Relaxed structures: YOCl

One point defect at a time was put into YOCl: O vacancy; Cl vacancy; H interstitial. The perfect cell has 24 atoms. Its lattice was held, and the atoms relaxed.

A neutral O vacancy in YOCl (P4/nmm), 24-atom cell, relaxed in PBE (VASP):
{"group": "I-4m2", "cell": {"a": 7.818, "c": 13.514}, "sites": [["Cl", "8i", 0, 0.2472, 0.1834], ["Cl", "8i", 0, 0.2483, 0.6849], ["O", "2b", 0, 0, 0.5], ["O", "4f", 0, 0.5, 0.5006], ["O", "8g", 0.2466, 0.2466, 0], ["Y", "8i", 0, 0.2513, 0.9145], ["Y", "8i", 0, 0.2518, 0.4186]]}

A neutral Cl vacancy in YOCl (P4/nmm), 24-atom cell, spin-polarized, relaxed in PBE (VASP):
{"group": "I4mm", "cell": {"a": 7.818, "c": 13.514}, "sites": [["Cl", "2a", 0, 0, 0.0568], ["Cl", "4b", 0, 0.5, 0.0655], ["Cl", "8c", 0.2348, 0.2348, 0.4394], ["O", "8d", 0, 0.2494, 0.7519], ["O", "8d", 0, 0.2509, 0.2477], ["Y", "2a", 0, 0, 0.3298], ["Y", "2a", 0, 0, 0.8313], ["Y", "4b", 0, 0.5, 0.3322], ["Y", "8c", 0.2489, 0.2489, 0.6662]]}

A neutral H interstitial in YOCl (P4/nmm), 24-atom cell, spin-polarized, relaxed in PBE (VASP):
25
Lattice="0 7.8178 0 -7.8178 0 0 3.9089 3.9089 6.757" pbc="T T T"
O -1.978 1.954 0.048
O -0.019 3.922 0.024
O -0.019 7.804 0.024
O -3.953 3.9 0.073
O -5.91 5.863 0.14
O -1.988 5.863 0.148
O -3.953 7.827 0.073
Y -0.017 1.954 1.071
Y -3.86 1.954 1.246
Y -3.947 5.863 1.218
Y -0.045 5.863 1.218
Cl -5.937 3.786 2.488
Cl -5.937 7.941 2.488
Cl -1.951 3.817 2.591
Cl -1.951 7.91 2.591
Cl -4.01 5.863 4.208
Cl 0.044 5.863 4.256
Cl -4.043 9.772 4.338
Cl 0.043 9.772 4.413
Y -2.026 3.658 5.558
Y -2.026 8.069 5.558
Y 1.895 3.87 5.7
Y 1.895 7.857 5.7
H -1.186 5.863 5.846
O -1.891 5.863 6.55
